Trigonal Nb2WCN2 from first principles

The starting structure is that of NbN (P-6m2), with 1/3 of the N replaced by C and 1/3 of the Nb replaced by W in one ordered arrangement.

The geometry is from PBE (VASP, 520 eV cutoff) under symmetry constraints. Values from the machine-learned potential SevenNet-0 follow a separate relaxation.

Computing times, on virtual CPUs of a shared server
Method | k-points | One run
PBE (VASP) | 14×14×4 | 78 s on 1 CPU
revTPSS (VASP) | 14×14×4 | 5.4 min on 1 CPU
SevenNet-0 | n/a | under 1 s on 1 CPU
One run is the wall time to compute the 6-atom cell from scratch, at fixed geometry with those k-points, plus any analysis of its bands, orbitals and charges, which differs between methods.

The density of states is a broadened average over interpolated bands, and can be 20% or more from the value at the Fermi level itself. The formation energy's elemental references include diamond-cubic C.

Trigonal, P3m1 (No. 156), with a = 2.949 Å, c = 8.640 Å
C 1a (0, 0, 0.657)
N 1a (0, 0, 0.004), 1a (0, 0, 0.338)
Nb 1b (1/3, 2/3, 0.168), 1b (1/3, 2/3, 0.832)
W 1b (1/3, 2/3, 0.501)

At 0 K, SevenNet-0 finds no imaginary vibration in a supercell of 24 atoms.

Method | Formation energy (eV/atom) | Volume per atom (Å³) | Bulk modulus (GPa) | Density of states at E_F (states/eV per atom)
PBE | −0.777 | 10.84 | n/a | 0.19
SevenNet-0 | −0.451 | 11.12 | 268 | n/a

It has no band gap in PBE, and the states at the Fermi level are mainly Nb d.